Relaxed structures: Ti2Ga

In Ti2Ga, one Ti atom in 24 (next to 4 Ga and 8 Ti) was replaced by Zr, Mo or Hf. All runs used one cell of 36 atoms, in which the atoms and the lattice relaxed.

Ti2Ga (Cmcm), relaxed in HSE06:
{"group": "Cmcm", "cell": {"a": 3.006, "b": 13.968, "c": 4.59}, "sites": [["Ga", "4c", 0, 0.3954, 0.75], ["Ti", "4c", 0, 0.0699, 0.75], ["Ti", "4c", 0, 0.2657, 0.25]]}

Zr substituting for Ti (next to 4 Ga and 8 Ti) in Ti2Ga (Cmcm), 1 in 24, relaxed in r2SCAN:
{"group": "Imm2", "cell": {"a": 9.123, "b": 9.157, "c": 14.028}, "sites": [["Ga", "2a", 0, 0, 0.9382], ["Ga", "2b", 0, 0.5, 0.9369], ["Ga", "4c", 0.1666, 0.5, 0.4381], ["Ga", "4c", 0.1754, 0, 0.4327], ["Ga", "4d", 0, 0.2503, 0.7295], ["Ga", "8e", 0.1659, 0.25, 0.2301], ["Ti", "2a", 0, 0, 0.2641], ["Ti", "2b", 0, 0.5, 0.2644], ["Ti", "2b", 0, 0.5, 0.5977], ["Ti", "4c", 0.1644, 0.5, 0.0982], ["Ti", "4c", 0.1653, 0.5, 0.7627], ["Ti", "4c", 0.1653, 0, 0.0985], ["Ti", "4c", 0.1685, 0, 0.7663], ["Ti", "4d", 0, 0.2498, 0.0692], ["Ti", "4d", 0, 0.2502, 0.4035], ["Ti", "8e", 0.1657, 0.2488, 0.9031], ["Ti", "8e", 0.1705, 0.2539, 0.5689], ["Zr", "2a", 0, 0, 0.593]]}

Zr substituting for Ti (next to 4 Ga and 8 Ti) in Ti2Ga (Cmcm), 1 in 24, relaxed in PBEsol:
{"group": "Imm2", "cell": {"a": 8.987, "b": 9.098, "c": 13.978}, "sites": [["Ga", "2a", 0, 0, 0.9389], ["Ga", "2b", 0, 0.5, 0.9373], ["Ga", "4c", 0.1662, 0.5, 0.4385], ["Ga", "4c", 0.1737, 0, 0.4331], ["Ga", "4d", 0, 0.2504, 0.7293], ["Ga", "8e", 0.1665, 0.2503, 0.2294], ["Ti", "2a", 0, 0, 0.2647], ["Ti", "2b", 0, 0.5, 0.265], ["Ti", "2b", 0, 0.5, 0.5991], ["Ti", "4c", 0.1651, 0.5, 0.0989], ["Ti", "4c", 0.1654, 0.5, 0.7639], ["Ti", "4c", 0.1656, 0, 0.0996], ["Ti", "4c", 0.1683, 0, 0.7683], ["Ti", "4d", 0, 0.2501, 0.402], ["Ti", "4d", 0, 0.2501, 0.0682], ["Ti", "8e", 0.1658, 0.2492, 0.9022], ["Ti", "8e", 0.1696, 0.2539, 0.5675], ["Zr", "2a", 0, 0, 0.5951]]}

Zr substituting for Ti (next to 4 Ga and 8 Ti) in Ti2Ga (Cmcm), 1 in 24, relaxed in HSE06:
{"group": "Imm2", "cell": {"a": 9.053, "b": 9.215, "c": 14.032}, "sites": [["Ga", "2a", 0, 0, 0.9393], ["Ga", "2b", 0, 0.5, 0.9378], ["Ga", "4c", 0.1664, 0.5, 0.4387], ["Ga", "4c", 0.1749, 0, 0.4338], ["Ga", "4d", 0, 0.2503, 0.7288], ["Ga", "8e", 0.1659, 0.2499, 0.2292], ["Ti", "2a", 0, 0, 0.264], ["Ti", "2b", 0, 0.5, 0.264], ["Ti", "2b", 0, 0.5, 0.599], ["Ti", "4c", 0.1645, 0.5, 0.0995], ["Ti", "4c", 0.1654, 0.5, 0.7628], ["Ti", "4c", 0.166, 0, 0.1], ["Ti", "4c", 0.1687, 0, 0.7663], ["Ti", "4d", 0, 0.2495, 0.0678], ["Ti", "4d", 0, 0.2502, 0.4037], ["Ti", "8e", 0.1657, 0.2487, 0.9032], ["Ti", "8e", 0.1706, 0.2538, 0.5673], ["Zr", "2a", 0, 0, 0.5944]]}

Mo substituting for Ti (next to 4 Ga and 8 Ti) in Ti2Ga (Cmcm), 1 in 24, relaxed in r2SCAN:
{"group": "Imm2", "cell": {"a": 9.036, "b": 9.196, "c": 13.899}, "sites": [["Ga", "2a", 0, 0, 0.7733], ["Ga", "2b", 0, 0.5, 0.2755], ["Ga", "4c", 0.2492, 0.5, 0.4768], ["Ga", "4d", 0, 0.1695, 0.27], ["Ga", "4d", 0, 0.3346, 0.7722], ["Ga", "8e", 0.2495, 0.1663, 0.4776], ["Mo", "2a", 0, 0, 0.1124], ["Ti", "2a", 0, 0, 0.447], ["Ti", "2b", 0, 0.5, 0.6125], ["Ti", "2b", 0, 0.5, 0.9434], ["Ti", "4c", 0.2466, 0, 0.3038], ["Ti", "4c", 0.2481, 0, 0.638], ["Ti", "4d", 0, 0.1672, 0.948], ["Ti", "4d", 0, 0.1689, 0.6132], ["Ti", "4d", 0, 0.3328, 0.4465], ["Ti", "4d", 0, 0.3477, 0.1123], ["Ti", "8e", 0.2415, 0.1647, 0.1367], ["Ti", "8e", 0.2491, 0.1669, 0.8043]]}

Mo substituting for Ti (next to 4 Ga and 8 Ti) in Ti2Ga (Cmcm), 1 in 24, relaxed in PBEsol:
{"group": "Imm2", "cell": {"a": 8.966, "b": 9.111, "c": 13.809}, "sites": [["Ga", "2a", 0, 0, 0.7731], ["Ga", "2b", 0, 0.5, 0.2756], ["Ga", "4c", 0.2494, 0.5, 0.4772], ["Ga", "4d", 0, 0.1706, 0.2701], ["Ga", "4d", 0, 0.3346, 0.7719], ["Ga", "8e", 0.2495, 0.1659, 0.4776], ["Mo", "2a", 0, 0, 0.1125], ["Ti", "2a", 0, 0, 0.4461], ["Ti", "2b", 0, 0.5, 0.6119], ["Ti", "2b", 0, 0.5, 0.9421], ["Ti", "4c", 0.2462, 0, 0.304], ["Ti", "4c", 0.2475, 0, 0.6388], ["Ti", "4d", 0, 0.1672, 0.9476], ["Ti", "4d", 0, 0.1691, 0.6124], ["Ti", "4d", 0, 0.3329, 0.446], ["Ti", "4d", 0, 0.3483, 0.1114], ["Ti", "8e", 0.2413, 0.1653, 0.1372], ["Ti", "8e", 0.2489, 0.1669, 0.8051]]}

Mo substituting for Ti (next to 4 Ga and 8 Ti) in Ti2Ga (Cmcm), 1 in 24, relaxed in HSE06:
{"group": "Imm2", "cell": {"a": 9.087, "b": 9.111, "c": 13.913}, "sites": [["Ga", "2a", 0, 0, 0.268], ["Ga", "2b", 0, 0.5, 0.2675], ["Ga", "4c", 0.1668, 0.5, 0.77], ["Ga", "4c", 0.1689, 0, 0.7724], ["Ga", "4d", 0, 0.2503, 0.0642], ["Ga", "8e", 0.166, 0.2495, 0.5638], ["Mo", "2a", 0, 0, 0.93], ["Ti", "2a", 0, 0, 0.5948], ["Ti", "2b", 0, 0.5, 0.5981], ["Ti", "2b", 0, 0.5, 0.9306], ["Ti", "4c", 0.1531, 0.5, 0.4308], ["Ti", "4c", 0.1671, 0, 0.0934], ["Ti", "4c", 0.1671, 0, 0.4299], ["Ti", "4c", 0.1673, 0.5, 0.0947], ["Ti", "4d", 0, 0.2472, 0.7382], ["Ti", "4d", 0, 0.25, 0.4025], ["Ti", "8e", 0.1652, 0.2428, 0.9035], ["Ti", "8e", 0.1671, 0.2497, 0.2374]]}

Hf substituting for Ti (next to 4 Ga and 8 Ti) in Ti2Ga (Cmcm), 1 in 24, relaxed in r2SCAN:
{"group": "Imm2", "cell": {"a": 9.132, "b": 9.152, "c": 14.003}, "sites": [["Ga", "2a", 0, 0, 0.2711], ["Ga", "2b", 0, 0.5, 0.2703], ["Ga", "4c", 0.1667, 0.5, 0.7712], ["Ga", "4c", 0.1747, 0, 0.7665], ["Ga", "4d", 0, 0.25, 0.0626], ["Ga", "8e", 0.1655, 0.2499, 0.5636], ["Hf", "2a", 0, 0, 0.9266], ["Ti", "2a", 0, 0, 0.5976], ["Ti", "2b", 0, 0.5, 0.5976], ["Ti", "2b", 0, 0.5, 0.9308], ["Ti", "4c", 0.1651, 0, 0.4315], ["Ti", "4c", 0.1654, 0.5, 0.0958], ["Ti", "4c", 0.1656, 0.5, 0.4314], ["Ti", "4c", 0.1685, 0, 0.0987], ["Ti", "4d", 0, 0.2497, 0.7377], ["Ti", "4d", 0, 0.25, 0.4026], ["Ti", "8e", 0.1658, 0.2488, 0.2364], ["Ti", "8e", 0.1709, 0.2539, 0.9025]]}

Hf substituting for Ti (next to 4 Ga and 8 Ti) in Ti2Ga (Cmcm), 1 in 24, relaxed in PBEsol:
{"group": "Imm2", "cell": {"a": 8.998, "b": 9.094, "c": 13.952}, "sites": [["Ga", "2a", 0, 0, 0.9386], ["Ga", "2b", 0, 0.5, 0.9374], ["Ga", "4c", 0.1666, 0.5, 0.4384], ["Ga", "4c", 0.1735, 0, 0.4339], ["Ga", "4d", 0, 0.2504, 0.7289], ["Ga", "8e", 0.1659, 0.2502, 0.2295], ["Hf", "2a", 0, 0, 0.5955], ["Ti", "2a", 0, 0, 0.2653], ["Ti", "2b", 0, 0.5, 0.2652], ["Ti", "2b", 0, 0.5, 0.5989], ["Ti", "4c", 0.1652, 0, 0.0995], ["Ti", "4c", 0.1655, 0.5, 0.7637], ["Ti", "4c", 0.1658, 0.5, 0.0991], ["Ti", "4c", 0.1682, 0, 0.7672], ["Ti", "4d", 0, 0.2498, 0.4028], ["Ti", "4d", 0, 0.2502, 0.068], ["Ti", "8e", 0.1659, 0.2492, 0.9019], ["Ti", "8e", 0.1703, 0.254, 0.5676]]}

Hf substituting for Ti (next to 4 Ga and 8 Ti) in Ti2Ga (Cmcm), 1 in 24, relaxed in HSE06:
{"group": "Imm2", "cell": {"a": 9.058, "b": 9.213, "c": 14.013}, "sites": [["Ga", "2a", 0, 0, 0.9388], ["Ga", "2b", 0, 0.5, 0.9378], ["Ga", "4c", 0.1664, 0.5, 0.4384], ["Ga", "4c", 0.1745, 0, 0.4338], ["Ga", "4d", 0, 0.2502, 0.7289], ["Ga", "8e", 0.1657, 0.2498, 0.2295], ["Hf", "2a", 0, 0, 0.5947], ["Ti", "2a", 0, 0, 0.2639], ["Ti", "2b", 0, 0.5, 0.2638], ["Ti", "2b", 0, 0.5, 0.5988], ["Ti", "4c", 0.1654, 0.5, 0.7626], ["Ti", "4c", 0.1657, 0.5, 0.0994], ["Ti", "4c", 0.166, 0, 0.0995], ["Ti", "4c", 0.1688, 0, 0.7657], ["Ti", "4d", 0, 0.2498, 0.0679], ["Ti", "4d", 0, 0.2499, 0.4044], ["Ti", "8e", 0.1658, 0.2488, 0.9033], ["Ti", "8e", 0.1707, 0.2537, 0.5676]]}
